Relaxed structures: CdI2

In a sheet of CdI2, one Cd atom in 16 was replaced by Zn, Ag or Hg. All runs used one cell of 48 atoms, in which the atoms and the in-plane lattice relaxed.

A sheet of CdI2, relaxed in r2SCAN+rVV10:
48
Lattice="17.0357 0 0 -8.5179 14.7534 0 0 0 16.4985" pbc="T T F"
I 0 2.459 6.534
I 4.259 2.459 6.534
I 8.518 2.459 6.534
I 12.777 2.459 6.534
I -2.129 6.147 6.534
I 2.129 6.147 6.534
I 6.388 6.147 6.534
I 10.647 6.147 6.534
I -4.259 9.836 6.534
I 0 9.836 6.534
I 4.259 9.836 6.534
I 8.518 9.836 6.534
I -6.388 13.524 6.534
I -2.129 13.524 6.534
I 2.129 13.524 6.534
I 6.388 13.524 6.534
Cd 0 0 8.249
Cd 4.259 0 8.249
Cd 8.518 0 8.249
Cd 12.777 0 8.249
Cd -2.129 3.688 8.249
Cd 2.129 3.688 8.249
Cd 6.388 3.688 8.249
Cd 10.647 3.688 8.249
Cd -4.259 7.377 8.249
Cd 0 7.377 8.249
Cd 4.259 7.377 8.249
Cd 8.518 7.377 8.249
Cd -6.388 11.065 8.249
Cd -2.129 11.065 8.249
Cd 2.129 11.065 8.249
Cd 6.388 11.065 8.249
I 2.129 1.229 9.965
I 6.388 1.229 9.965
I 10.647 1.229 9.965
I 14.906 1.229 9.965
I 0 4.918 9.965
I 4.259 4.918 9.965
I 8.518 4.918 9.965
I 12.777 4.918 9.965
I -2.129 8.606 9.965
I 2.129 8.606 9.965
I 6.388 8.606 9.965
I 10.647 8.606 9.965
I -4.259 12.294 9.965
I 0 12.294 9.965
I 4.259 12.294 9.965
I 8.518 12.294 9.965

A sheet of CdI2, relaxed in HSE06:
48
Lattice="17.1827 0 0 -8.5913 14.8806 0 0 0 16.4985" pbc="T T F"
I 0 2.48 6.547
I 4.296 2.48 6.547
I 8.591 2.48 6.547
I 12.887 2.48 6.547
I -2.148 6.2 6.547
I 2.148 6.2 6.547
I 6.443 6.2 6.547
I 10.739 6.2 6.547
I -4.296 9.92 6.547
I 0 9.92 6.547
I 4.296 9.92 6.547
I 8.591 9.92 6.547
I -6.444 13.641 6.547
I -2.148 13.641 6.547
I 2.148 13.641 6.547
I 6.443 13.641 6.547
Cd 0 0 8.249
Cd 4.296 0 8.249
Cd 8.591 0 8.249
Cd 12.887 0 8.249
Cd -2.148 3.72 8.249
Cd 2.148 3.72 8.249
Cd 6.444 3.72 8.249
Cd 10.739 3.72 8.249
Cd -4.296 7.44 8.249
Cd 0 7.44 8.249
Cd 4.296 7.44 8.249
Cd 8.591 7.44 8.249
Cd -6.444 11.16 8.249
Cd -2.148 11.16 8.249
Cd 2.148 11.16 8.249
Cd 6.444 11.16 8.249
I 2.148 1.24 9.951
I 6.444 1.24 9.951
I 10.739 1.24 9.951
I 15.035 1.24 9.951
I 0 4.96 9.951
I 4.296 4.96 9.951
I 8.591 4.96 9.951
I 12.887 4.96 9.951
I -2.148 8.68 9.951
I 2.148 8.68 9.951
I 6.444 8.68 9.951
I 10.739 8.68 9.951
I -4.296 12.401 9.951
I 0 12.401 9.951
I 4.296 12.401 9.951
I 8.591 12.401 9.951

A sheet of CdI2, relaxed in HISS:
48
Lattice="17.1142 0 0 -8.5571 14.8213 0 0 0 16.4985" pbc="T T F"
I 0 2.47 6.555
I 4.279 2.47 6.555
I 8.557 2.47 6.555
I 12.836 2.47 6.555
I -2.139 6.176 6.555
I 2.139 6.176 6.555
I 6.418 6.176 6.555
I 10.696 6.176 6.555
I -4.279 9.881 6.555
I 0 9.881 6.555
I 4.279 9.881 6.555
I 8.557 9.881 6.555
I -6.418 13.586 6.555
I -2.139 13.586 6.555
I 2.139 13.586 6.555
I 6.418 13.586 6.555
Cd 0 0 8.249
Cd 4.279 0 8.249
Cd 8.557 0 8.249
Cd 12.836 0 8.249
Cd -2.139 3.705 8.249
Cd 2.139 3.705 8.249
Cd 6.418 3.705 8.249
Cd 10.696 3.705 8.249
Cd -4.279 7.411 8.249
Cd 0 7.411 8.249
Cd 4.279 7.411 8.249
Cd 8.557 7.411 8.249
Cd -6.418 11.116 8.249
Cd -2.139 11.116 8.249
Cd 2.139 11.116 8.249
Cd 6.418 11.116 8.249
I 2.139 1.235 9.943
I 6.418 1.235 9.943
I 10.696 1.235 9.943
I 14.975 1.235 9.943
I 0 4.94 9.943
I 4.279 4.94 9.943
I 8.557 4.94 9.943
I 12.836 4.94 9.943
I -2.139 8.646 9.943
I 2.139 8.646 9.943
I 6.418 8.646 9.943
I 10.696 8.646 9.943
I -4.279 12.351 9.943
I 0 12.351 9.943
I 4.279 12.351 9.943
I 8.557 12.351 9.943

Zn substituting for Cd in a sheet of CdI2, 1 in 16, relaxed in r2SCAN:
48
Lattice="17.1517 0 0 -8.5759 14.8538 0 0 0 16.4985" pbc="T T F"
I 4.286 2.474 6.54
I 8.576 2.475 6.547
I 12.866 2.474 6.54
I -2.141 6.172 6.533
I 2.141 6.172 6.533
I 6.431 6.189 6.547
I 10.72 6.189 6.547
I -4.301 9.914 6.533
I 0 9.903 6.526
I 4.301 9.914 6.533
I 8.576 9.905 6.54
I -2.16 13.622 6.533
I 2.16 13.622 6.533
I 0 2.362 6.587
I -6.53 13.673 6.587
I 6.53 13.673 6.587
Zn 0 0 8.249
Cd 4.261 0 8.249
Cd 8.576 0 8.249
Cd 12.891 0 8.249
Cd -2.131 3.69 8.249
Cd 2.131 3.69 8.249
Cd -4.288 7.427 8.249
Cd 0 7.421 8.236
Cd 4.288 7.427 8.249
Cd -2.149 11.143 8.236
Cd 2.149 11.143 8.236
Cd -6.445 11.164 8.249
Cd 6.445 11.164 8.249
Cd 6.427 3.711 8.263
Cd 10.725 3.711 8.263
Cd 8.576 7.432 8.263
I 2.046 1.181 9.912
I 15.106 1.181 9.912
I 8.576 12.492 9.912
I 6.416 1.232 9.965
I 10.736 1.232 9.965
I 0 4.949 9.959
I 4.275 4.94 9.965
I 12.877 4.94 9.965
I 8.576 4.951 9.972
I -2.144 8.664 9.951
I 2.144 8.664 9.951
I 6.435 8.682 9.965
I 10.717 8.682 9.965
I -4.29 12.38 9.959
I 0 12.379 9.951
I 4.29 12.38 9.959

Zn substituting for Cd in a sheet of CdI2, 1 in 16, relaxed in PBEsol:
48
Lattice="16.9052 0 0 -8.4526 14.6403 0 0 0 16.4985" pbc="T T F"
I -2.11 6.084 6.549
I 2.11 6.084 6.549
I -4.239 9.771 6.549
I 0 9.76 6.543
I 4.239 9.771 6.549
I -2.129 13.426 6.549
I 2.129 13.426 6.549
I 0 2.324 6.601
I 4.224 2.438 6.554
I 8.453 2.44 6.559
I 12.682 2.438 6.554
I 6.339 6.1 6.559
I 10.566 6.1 6.559
I 8.453 9.763 6.554
I -6.44 13.478 6.601
I 6.44 13.478 6.601
Zn 0 0 8.249
Cd 4.2 0 8.249
Cd 8.453 0 8.249
Cd 12.706 0 8.249
Cd -2.1 3.637 8.249
Cd 2.1 3.637 8.249
Cd -4.226 7.32 8.249
Cd 0 7.315 8.238
Cd 4.226 7.32 8.249
Cd -6.353 11.003 8.249
Cd -2.117 10.983 8.238
Cd 2.117 10.983 8.238
Cd 6.353 11.003 8.249
Cd 6.335 3.658 8.26
Cd 10.57 3.658 8.26
Cd 8.453 7.325 8.26
I 2.013 1.162 9.898
I 6.324 1.214 9.949
I 10.582 1.214 9.949
I 14.893 1.162 9.898
I 0 4.877 9.944
I 4.213 4.869 9.949
I 12.692 4.869 9.949
I -2.113 8.54 9.939
I 2.113 8.54 9.939
I 6.342 8.557 9.949
I 10.563 8.557 9.949
I -4.229 12.202 9.944
I 0 12.201 9.939
I 4.229 12.202 9.944
I 8.453 12.316 9.898
I 8.453 4.88 9.955

Zn substituting for Cd in a sheet of CdI2, 1 in 16, relaxed in r2SCAN+rVV10:
48
Lattice="16.9875 0 0 -8.4938 14.7116 0 0 0 16.4985" pbc="T T F"
I 4.246 2.451 6.532
I 8.494 2.451 6.539
I 12.742 2.451 6.532
I -2.12 6.114 6.527
I 2.12 6.114 6.527
I 6.37 6.13 6.539
I 10.618 6.13 6.539
I -4.259 9.819 6.527
I 0 9.808 6.521
I 4.259 9.819 6.527
I 8.494 9.809 6.532
I -2.139 13.491 6.527
I 2.139 13.491 6.527
I 0 2.341 6.583
I -6.466 13.541 6.583
I 6.466 13.541 6.583
Zn 0 0 8.249
Cd 4.223 0 8.249
Cd 8.494 0 8.249
Cd 12.764 0 8.249
Cd -2.112 3.657 8.249
Cd 2.112 3.657 8.249
Cd -4.247 7.356 8.249
Cd 0 7.351 8.238
Cd 4.247 7.356 8.249
Cd -2.128 11.036 8.238
Cd 2.128 11.036 8.238
Cd -6.382 11.054 8.249
Cd 6.382 11.054 8.249
Cd 6.366 3.675 8.261
Cd 10.621 3.675 8.261
Cd 8.494 7.361 8.261
I 2.028 1.171 9.916
I 14.96 1.171 9.916
I 8.494 12.37 9.916
I 6.355 1.221 9.971
I 10.633 1.221 9.971
I 0 4.903 9.966
I 4.234 4.893 9.971
I 8.494 4.904 9.977
I 12.753 4.893 9.971
I -2.124 8.581 9.959
I 2.124 8.581 9.959
I 6.373 8.598 9.971
I 10.614 8.598 9.971
I -4.248 12.26 9.966
I 0 12.26 9.959
I 4.248 12.26 9.966

Zn substituting for Cd in a sheet of CdI2, 1 in 16, relaxed in HSE06:
48
Lattice="17.1297 0 0 -8.5649 14.8348 0 0 0 16.4985" pbc="T T F"
I 4.28 2.471 6.547
I 12.85 2.471 6.547
I -2.139 6.164 6.54
I 2.139 6.164 6.54
I -4.296 9.901 6.54
I 0 9.89 6.532
I 4.296 9.901 6.54
I 8.565 9.893 6.547
I -2.157 13.605 6.54
I 2.157 13.605 6.54
I 0 2.36 6.591
I 8.565 2.472 6.555
I 6.424 6.181 6.555
I 10.706 6.181 6.555
I -6.521 13.655 6.591
I 6.521 13.655 6.591
Zn 0 0 8.249
Cd 4.255 0 8.249
Cd 8.565 0 8.249
Cd 12.875 0 8.249
Cd -2.127 3.685 8.249
Cd 2.127 3.685 8.249
Cd -4.282 7.417 8.249
Cd 0 7.412 8.234
Cd 4.282 7.417 8.249
Cd -6.437 11.15 8.249
Cd -2.146 11.129 8.234
Cd 2.146 11.129 8.234
Cd 6.437 11.15 8.249
Cd 6.419 3.706 8.265
Cd 10.711 3.706 8.265
Cd 8.565 7.423 8.265
I 2.044 1.18 9.908
I 15.086 1.18 9.908
I -2.141 8.654 9.943
I 2.141 8.654 9.943
I 0 12.362 9.943
I 8.565 12.475 9.908
I 6.407 1.23 9.959
I 10.722 1.23 9.959
I 0 4.942 9.951
I 4.269 4.934 9.959
I 8.565 4.945 9.967
I 12.861 4.934 9.959
I 6.426 8.671 9.959
I 10.704 8.671 9.959
I -4.285 12.364 9.951
I 4.285 12.364 9.951

Zn substituting for Cd in a sheet of CdI2, 1 in 16, relaxed in HISS:
48
Lattice="17.0618 0 0 -8.5309 14.7759 0 0 0 16.4985" pbc="T T F"
I -2.13 6.139 6.548
I 2.13 6.139 6.548
I -4.279 9.861 6.548
I 0 9.851 6.54
I 4.279 9.861 6.548
I -2.149 13.551 6.548
I 2.149 13.551 6.548
I 0 2.35 6.599
I 4.263 2.461 6.556
I 8.531 2.462 6.563
I 12.799 2.461 6.556
I 6.398 6.157 6.563
I 10.664 6.157 6.563
I 8.531 9.854 6.556
I -6.495 13.601 6.599
I 6.495 13.601 6.599
Zn 0 0 8.249
Cd 4.238 0 8.249
Cd 8.531 0 8.249
Cd 12.824 0 8.249
Cd -2.119 3.67 8.249
Cd 2.119 3.67 8.249
Cd -4.265 7.388 8.249
Cd 0 7.382 8.234
Cd 4.265 7.388 8.249
Cd -6.412 11.106 8.249
Cd -2.138 11.085 8.234
Cd 2.138 11.085 8.234
Cd 6.412 11.106 8.249
Cd 6.393 3.691 8.265
Cd 10.668 3.691 8.265
Cd 8.531 7.394 8.265
I 2.035 1.175 9.9
I 15.026 1.175 9.9
I 0 4.922 9.943
I -2.133 8.619 9.935
I 2.133 8.619 9.935
I -4.268 12.315 9.943
I 0 12.314 9.935
I 4.268 12.315 9.943
I 8.531 12.426 9.9
I 6.382 1.225 9.95
I 10.68 1.225 9.95
I 4.252 4.915 9.95
I 8.531 4.925 9.959
I 12.81 4.915 9.95
I 6.401 8.637 9.95
I 10.661 8.637 9.95

Ag substituting for Cd in a sheet of CdI2, 1 in 16, spin-polarized, relaxed in r2SCAN:
48
Lattice="17.1714 0 0 -8.5857 14.8709 0 0 0 16.4985" pbc="T T F"
I 4.299 2.482 6.533
I 8.586 2.476 6.54
I 12.873 2.482 6.533
I -2.146 6.191 6.536
I 2.146 6.191 6.536
I 6.437 6.197 6.54
I 10.734 6.197 6.54
I -4.297 9.917 6.536
I 0 9.914 6.541
I 4.297 9.917 6.536
I 8.586 9.907 6.533
I -2.152 13.634 6.536
I 2.152 13.634 6.536
I 0 2.462 6.559
I -6.454 13.64 6.559
I 6.454 13.64 6.559
Ag 0 0 8.249
Cd 4.281 0 8.249
Cd 8.586 0 8.249
Cd 12.891 0 8.249
Cd -2.14 3.707 8.249
Cd 2.14 3.707 8.249
Cd 6.436 3.716 8.248
Cd 10.736 3.716 8.248
Cd -4.293 7.435 8.249
Cd 4.293 7.435 8.249
Cd 8.586 7.44 8.248
Cd -6.445 11.164 8.249
Cd 6.445 11.164 8.249
Cd 0 7.431 8.25
Cd -2.15 11.155 8.25
Cd 2.15 11.155 8.25
I 2.132 1.231 9.939
I 15.04 1.231 9.939
I 8.586 12.409 9.939
I 6.434 1.237 9.963
I 10.737 1.237 9.963
I 0 4.964 9.965
I 4.288 4.953 9.963
I 8.586 4.957 9.958
I 12.883 4.953 9.963
I -2.148 8.674 9.958
I 2.148 8.674 9.958
I 6.44 8.68 9.963
I 10.731 8.68 9.963
I -4.287 12.389 9.965
I 0 12.395 9.958
I 4.287 12.389 9.965

Ag substituting for Cd in a sheet of CdI2, 1 in 16, spin-polarized, relaxed in PBEsol:
48
Lattice="16.916 0 0 -8.458 14.6497 0 0 0 16.4985" pbc="T T F"
I 4.233 2.444 6.541
I 8.458 2.435 6.544
I 12.683 2.444 6.541
I 6.338 6.107 6.544
I 10.578 6.107 6.544
I 8.458 9.762 6.541
I 0 2.413 6.582
I -2.11 6.1 6.555
I 2.11 6.1 6.555
I -4.231 9.772 6.555
I 0 9.766 6.57
I 4.231 9.772 6.555
I -6.369 13.443 6.582
I -2.12 13.427 6.555
I 2.12 13.427 6.555
I 6.369 13.443 6.582
Ag 0 0 8.249
Cd 4.217 0 8.249
Cd 8.458 0 8.249
Cd 12.699 0 8.249
Cd -2.109 3.652 8.249
Cd 2.109 3.652 8.249
Cd 6.34 3.66 8.233
Cd 10.576 3.66 8.233
Cd -4.229 7.325 8.249
Cd 4.229 7.325 8.249
Cd 8.458 7.329 8.233
Cd -6.349 10.997 8.249
Cd 6.349 10.997 8.249
Cd 0 7.321 8.265
Cd -2.118 10.989 8.265
Cd 2.118 10.989 8.265
I 2.089 1.206 9.916
I 6.338 1.222 9.944
I 10.578 1.222 9.944
I 14.827 1.206 9.916
I 4.227 4.877 9.944
I 8.458 4.883 9.929
I 12.689 4.877 9.944
I 6.348 8.55 9.944
I 10.568 8.55 9.944
I 8.458 12.237 9.916
I 0 4.888 9.957
I -2.12 8.542 9.955
I 2.12 8.542 9.955
I -4.225 12.206 9.957
I 0 12.215 9.955
I 4.225 12.206 9.957

Ag substituting for Cd in a sheet of CdI2, 1 in 16, spin-polarized, relaxed in r2SCAN+rVV10:
48
Lattice="17.0033 0 0 -8.5016 14.7253 0 0 0 16.4985" pbc="T T F"
I 8.502 2.449 6.525
I 4.254 2.456 6.522
I 12.749 2.456 6.522
I -2.122 6.131 6.532
I 2.122 6.131 6.532
I 6.372 6.138 6.525
I 10.631 6.138 6.525
I -4.253 9.822 6.532
I 0 9.817 6.544
I 4.253 9.822 6.532
I 8.502 9.813 6.522
I -2.131 13.498 6.532
I 2.131 13.498 6.532
I 0 2.435 6.551
I -6.393 13.508 6.551
I 6.393 13.508 6.551
Ag 0 0 8.249
Cd 4.238 0 8.249
Cd 8.502 0 8.249
Cd 12.766 0 8.249
Cd -2.119 3.67 8.249
Cd 2.119 3.67 8.249
Cd 6.373 3.679 8.237
Cd 10.631 3.679 8.237
Cd -4.251 7.363 8.249
Cd 4.251 7.363 8.249
Cd 8.502 7.367 8.237
Cd -6.383 11.055 8.249
Cd 6.383 11.055 8.249
Cd 0 7.359 8.261
Cd -2.129 11.046 8.261
Cd 2.129 11.046 8.261
I 2.109 1.218 9.947
I 14.894 1.218 9.947
I 8.502 12.29 9.947
I 6.371 1.227 9.966
I 10.632 1.227 9.966
I 0 4.913 9.976
I 4.248 4.904 9.966
I 8.502 4.908 9.955
I 12.755 4.904 9.966
I -2.13 8.587 9.973
I 2.13 8.587 9.973
I 6.379 8.594 9.966
I 10.624 8.594 9.966
I -4.247 12.269 9.976
I 0 12.276 9.973
I 4.247 12.269 9.976

Hg substituting for Cd in a sheet of CdI2, 1 in 16, relaxed in r2SCAN:
48
Lattice="17.213 0 0 -8.6065 14.9069 0 0 0 16.4985" pbc="T T F"
I 0 2.511 6.532
I 4.304 2.485 6.538
I 8.607 2.483 6.538
I 12.909 2.485 6.538
I -2.151 6.215 6.542
I 2.151 6.215 6.542
I 6.454 6.212 6.538
I 10.759 6.212 6.538
I -4.3 9.936 6.542
I 0 9.938 6.546
I 4.3 9.936 6.542
I 8.607 9.938 6.538
I -6.432 13.651 6.532
I -2.149 13.663 6.542
I 2.149 13.663 6.542
I 6.432 13.651 6.532
Hg 0 0 8.249
Cd 4.307 0 8.249
Cd 8.607 0 8.249
Cd 12.906 0 8.249
Cd -2.154 3.73 8.249
Cd 2.154 3.73 8.249
Cd 6.455 3.727 8.244
Cd 10.758 3.727 8.244
Cd -4.303 7.453 8.249
Cd 4.303 7.453 8.249
Cd 8.607 7.453 8.244
Cd -6.453 11.177 8.249
Cd 6.453 11.177 8.249
Cd 0 7.454 8.254
Cd -2.151 11.18 8.254
Cd 2.151 11.18 8.254
I 6.458 1.244 9.956
I 10.755 1.244 9.956
I 2.175 1.256 9.967
I 15.038 1.256 9.967
I 0 4.969 9.961
I 4.306 4.97 9.956
I 8.607 4.969 9.952
I 12.907 4.97 9.956
I -2.153 8.695 9.961
I 2.153 8.695 9.961
I 6.455 8.692 9.956
I 10.758 8.692 9.956
I -4.303 12.422 9.961
I 0 12.424 9.961
I 4.303 12.422 9.961
I 8.607 12.396 9.967

Hg substituting for Cd in a sheet of CdI2, 1 in 16, relaxed in PBEsol:
48
Lattice="16.966 0 0 -8.483 14.693 0 0 0 16.4985" pbc="T T F"
I 0 2.476 6.549
I -6.339 13.455 6.549
I 6.339 13.455 6.549
I 4.242 2.449 6.552
I 8.483 2.447 6.553
I 12.724 2.449 6.552
I -2.12 6.125 6.557
I 2.12 6.125 6.557
I 6.361 6.123 6.553
I 10.605 6.123 6.553
I -4.238 9.794 6.557
I 0 9.795 6.561
I 4.238 9.794 6.557
I 8.483 9.794 6.552
I -2.118 13.467 6.557
I 2.118 13.467 6.557
Hg 0 0 8.249
Cd 4.247 0 8.249
Cd 8.483 0 8.249
Cd 12.719 0 8.249
Cd -2.123 3.678 8.249
Cd 2.123 3.678 8.249
Cd 6.362 3.673 8.244
Cd 10.604 3.673 8.244
Cd -4.241 7.346 8.249
Cd 4.241 7.346 8.249
Cd 8.483 7.347 8.244
Cd -6.36 11.015 8.249
Cd 6.36 11.015 8.249
Cd 0 7.346 8.254
Cd -2.121 11.02 8.254
Cd 2.121 11.02 8.254
I 2.144 1.238 9.95
I 6.365 1.226 9.942
I 10.601 1.226 9.942
I 14.822 1.238 9.95
I 0 4.899 9.946
I 4.245 4.899 9.942
I 8.483 4.898 9.937
I 12.721 4.899 9.942
I -2.122 8.57 9.945
I 2.122 8.57 9.945
I 6.363 8.568 9.942
I 10.603 8.568 9.942
I -4.241 12.244 9.946
I 0 12.246 9.945
I 4.241 12.244 9.946
I 8.483 12.217 9.95

Hg substituting for Cd in a sheet of CdI2, 1 in 16, relaxed in r2SCAN+rVV10:
48
Lattice="17.0441 0 0 -8.5221 14.7606 0 0 0 16.4985" pbc="T T F"
I 0 2.485 6.524
I 4.261 2.46 6.531
I 8.522 2.459 6.531
I 12.783 2.46 6.531
I -2.13 6.153 6.536
I 2.13 6.153 6.536
I 6.39 6.151 6.531
I 10.654 6.151 6.531
I -4.258 9.839 6.536
I 0 9.84 6.539
I 4.258 9.839 6.536
I 8.522 9.841 6.531
I -6.37 13.518 6.524
I -2.128 13.529 6.536
I 2.128 13.529 6.536
I 6.37 13.518 6.524
Hg 0 0 8.249
Cd 4.264 0 8.249
Cd 8.522 0 8.249
Cd 12.78 0 8.249
Cd -2.132 3.693 8.249
Cd 2.132 3.693 8.249
Cd 6.392 3.69 8.245
Cd 10.653 3.69 8.245
Cd -4.261 7.38 8.249
Cd 4.261 7.38 8.249
Cd 8.522 7.38 8.245
Cd -6.39 11.068 8.249
Cd 6.39 11.068 8.249
Cd 0 7.38 8.254
Cd -2.13 11.07 8.254
Cd 2.13 11.07 8.254
I 2.152 1.243 9.974
I 6.394 1.232 9.963
I 10.65 1.232 9.963
I 14.892 1.243 9.974
I 0 4.92 9.967
I 4.264 4.921 9.963
I 8.522 4.92 9.96
I 12.78 4.921 9.963
I -2.132 8.61 9.967
I 2.132 8.61 9.967
I 6.392 8.607 9.963
I 10.652 8.607 9.963
I -4.261 12.301 9.967
I 0 12.302 9.967
I 4.261 12.301 9.967
I 8.522 12.275 9.974

Hg substituting for Cd in a sheet of CdI2, 1 in 16, relaxed in HSE06:
48
Lattice="17.1909 0 0 -8.5954 14.8878 0 0 0 16.4985" pbc="T T F"
I 0 2.503 6.543
I 4.298 2.482 6.545
I 8.595 2.48 6.545
I 12.892 2.482 6.545
I -2.148 6.206 6.549
I 2.148 6.206 6.549
I 6.446 6.204 6.545
I 10.745 6.204 6.545
I -4.295 9.924 6.549
I 4.295 9.924 6.549
I 8.595 9.924 6.545
I -6.428 13.636 6.543
I -2.146 13.645 6.549
I 2.146 13.645 6.549
I 6.428 13.636 6.543
I 0 9.925 6.553
Hg 0 0 8.249
Cd 4.302 0 8.249
Cd 8.595 0 8.249
Cd 12.889 0 8.249
Cd -2.151 3.726 8.249
Cd 2.151 3.726 8.249
Cd 6.447 3.722 8.244
Cd 10.744 3.722 8.244
Cd -4.298 7.444 8.249
Cd 4.298 7.444 8.249
Cd 8.595 7.443 8.244
Cd -6.444 11.162 8.249
Cd 6.444 11.162 8.249
Cd 0 7.444 8.254
Cd -2.148 11.166 8.254
Cd 2.148 11.166 8.254
I 6.449 1.243 9.949
I 10.742 1.243 9.949
I 4.301 4.964 9.949
I 8.595 4.963 9.946
I 12.89 4.964 9.949
I 6.447 8.681 9.949
I 10.744 8.681 9.949
I 2.168 1.252 9.955
I 15.023 1.252 9.955
I 0 4.963 9.953
I -2.15 8.684 9.954
I 2.15 8.684 9.954
I -4.297 12.406 9.953
I 0 12.407 9.954
I 4.297 12.406 9.953
I 8.595 12.384 9.955

Hg substituting for Cd in a sheet of CdI2, 1 in 16, relaxed in HISS:
48
Lattice="17.121 0 0 -8.5605 14.8272 0 0 0 16.4985" pbc="T T F"
I 0 2.491 6.551
I 4.281 2.471 6.553
I 8.561 2.47 6.553
I 12.84 2.471 6.553
I -2.14 6.181 6.557
I 2.14 6.181 6.557
I 6.42 6.178 6.553
I 10.701 6.178 6.553
I -4.278 9.884 6.557
I 0 9.885 6.561
I 4.278 9.884 6.557
I 8.561 9.884 6.553
I -6.403 13.582 6.551
I -2.138 13.59 6.557
I 2.138 13.59 6.557
I 6.403 13.582 6.551
Hg 0 0 8.249
Cd 4.284 0 8.249
Cd 8.561 0 8.249
Cd 12.837 0 8.249
Cd -2.142 3.71 8.249
Cd 2.142 3.71 8.249
Cd 6.421 3.707 8.244
Cd 10.7 3.707 8.244
Cd -4.28 7.414 8.249
Cd 4.28 7.414 8.249
Cd 8.561 7.413 8.244
Cd -6.419 11.117 8.249
Cd 6.419 11.117 8.249
Cd 0 7.414 8.254
Cd -2.14 11.12 8.254
Cd 2.14 11.12 8.254
I 2.157 1.245 9.947
I 6.423 1.237 9.941
I 10.698 1.237 9.941
I 14.964 1.245 9.947
I 0 4.943 9.945
I 4.283 4.943 9.941
I 8.561 4.942 9.938
I 12.838 4.943 9.941
I -2.141 8.649 9.946
I 2.141 8.649 9.946
I 6.421 8.646 9.941
I 10.7 8.646 9.941
I 8.561 12.336 9.947
I -4.28 12.356 9.945
I 0 12.357 9.946
I 4.28 12.356 9.945
